Relaxed structures: Cs2AuSbI6

In Cs2AuSbI6, every I atom was replaced by Cl or Br. Each began in the structure of Cs2AuSbI6, and the atoms and the lattice relaxed within its symmetry.

Cs2AuSbBr6 (P4/mmm), held on the lattice of Cs2AuSbI6, relaxed in PBEsol:
{"group": "P4/mmm", "cell": {"a": 5.89, "c": 11.835}, "sites": [["Au", "1a", 0, 0, 0], ["Br", "2e", 0, 0.5, 0.5], ["Br", "2f", 0, 0.5, 0], ["Br", "2g", 0, 0, 0.2644], ["Cs", "2h", 0.5, 0.5, 0.2026], ["Sb", "1b", 0, 0, 0.5]]}
